Monoclinic Ag2Te2S from first principles

The starting structure is a calculated one from the Alexandria database (agm003394408).

How was it computed?
We optimised the atoms and lattice with plane-wave r2SCAN in VASP, keeping the symmetry. We then ran the hybrid HSE06 (VASP) on the result. For comparison we relaxed it with PBEsol (VASP).

Computing times, on virtual CPUs of a shared AMD EPYC server
Method | k-points | One run
r2SCAN (VASP) | 8×5×8 | not given
r2SCAN (GPAW) | 8×5×8 | 16 min on 8 CPUs
PBEsol (VASP) | 8×5×8 | not given
TASK (VASP) | 8×5×8 | not given
HSE06 (VASP) | 8×6×8 | not given
One run is the wall time to compute the 10-atom cell from scratch, at fixed geometry with those k-points, plus any analysis of its bands, orbitals and charges, which differs between methods. HSE06 (VASP) takes its exact exchange from every second k-point along each axis.

The formation energy's elemental references include the S8 molecule. HSE06 tends to make a metal's bands too wide and its moments too large, so a GGA is often nearer to measurement. The density of states is a broadened average over interpolated bands, and can be 20% or more from the value at the Fermi level itself.

Where are the atoms?
The crystal is monoclinic (C2/m). Its primitive cell in JSON:
{"lattice_angstrom": [[4.3236, 0.0, 0.0], [0.0, 7.2786, -0.0413], [-2.1618, -0.09, 8.6816]], "species": ["S", "S", "Ag", "Ag", "Ag", "Ag", "Te", "Te", "Te", "Te"], "fractional": [[0.3659, 0.9554, 0.7318], [0.6341, 0.0446, 0.2682], [0.0675, 0.1151, 0.135], [0.9325, 0.8849, 0.865], [0.3351, 0.3183, 0.6702], [0.6649, 0.6817, 0.3298], [0.0527, 0.6455, 0.1054], [0.9473, 0.3545, 0.8946], [0.2745, 0.6996, 0.549], [0.7255, 0.3004, 0.451]]}

What is known of its stability?
At 0 K, the machine-learned potential PET-OMat-S finds no imaginary vibration in a supercell of 20 atoms.

What does the calculation predict?
Property | Method and value
Formation energy (eV/atom) | r2SCAN gives −0.022, PBEsol gives 0.025
Volume per atom (Å³) | r2SCAN gives 27.32, PBEsol gives 26.07
Density of states at E_F (states/eV per atom) | r2SCAN gives 0.43, HSE06 gives 0.36, PBEsol gives 0.43

It has no band gap in r2SCAN, and the states at the Fermi level are mainly Te p and Ag d. It has none in HSE06 either.